Crystal record: KU2Te6 (Immm)

KU2Te6 was modelled from KU2Se6 (Immm) by replacing Se by Te.

Method
The geometry is from PBEsol (our DFT code, 420 eV cutoff) under symmetry constraints. Single-point runs followed with PBEsol+SOC (VASP).

Computing times, on virtual CPUs of a shared AMD EPYC server
Method | k-points | One run
PBEsol (our DFT code) | 8×8×8 | 1.9 min on 6 CPUs
PBEsol+SOC (VASP) | 8×8×8 | not given
MS-B86bl (VASP) | 8×8×8 | not given
r2SCAN (VASP) | 8×8×8 | not given
HSE06 (VASP) | 5×5×5 | not given
One run is the wall time to compute the 9-atom cell from scratch, at fixed geometry with those k-points, plus any analysis of its bands, orbitals and charges, which differs between methods.

In compounds of U, Np and Pu the orbital moment opposes the spin and is usually the larger, so a spin moment doesn't compare with a measured moment. Several 5f metals to which DFT gives moments, such as δ-Pu and UAl2, really have no magnetic order. Spin-orbit coupling is strong in a 5f shell, and a method leaves it out unless its name or settings say otherwise. PBEsol: Without a Hubbard U, the 5f levels lie too near the Fermi level, and PBEsol's volumes for magnetic 5f compounds are typically 4 to 5% below the measured ones. PBEsol+SOC: Without a Hubbard U, the 5f levels lie too near the Fermi level. The spins were started parallel, and another order may lie lower.

Structure
data_KU2Te6
_symmetry_space_group_name_H-M 'Immm'
_symmetry_Int_Tables_number 71
_cell_length_a 4.156
_cell_length_b 6.047
_cell_length_c 23.164
_cell_angle_alpha 90
_cell_angle_beta 90
_cell_angle_gamma 90
loop_
_atom_site_label
_atom_site_fract_x
_atom_site_fract_y
_atom_site_fract_z
K1 0 0 0
Te1 0 0 0.2227
Te2 0 0.2492 0.3934
U1 0 0.5 0.1806

Properties
Formation energy (eV/atom): PBEsol gives −0.605
Spin moment per atom (μB): PBEsol gives 0.42, PBEsol+SOC gives 0.33
Volume per atom (Å³): PBEsol gives 32.34

It has no band gap in PBEsol, and the states at the Fermi level are mainly U f. r2SCAN in the program VASP disagrees on the formation energy, giving −1.006 eV/atom. r2SCAN in our DFT code has no result, as its electronic state failed the program's own checks. The hybrid HISS in our DFT code has no result, as its electronic state failed the program's own checks.

Stability
At 0 K, the machine-learned potential MACE-MPA-0 finds no imaginary vibration in a supercell of 72 atoms.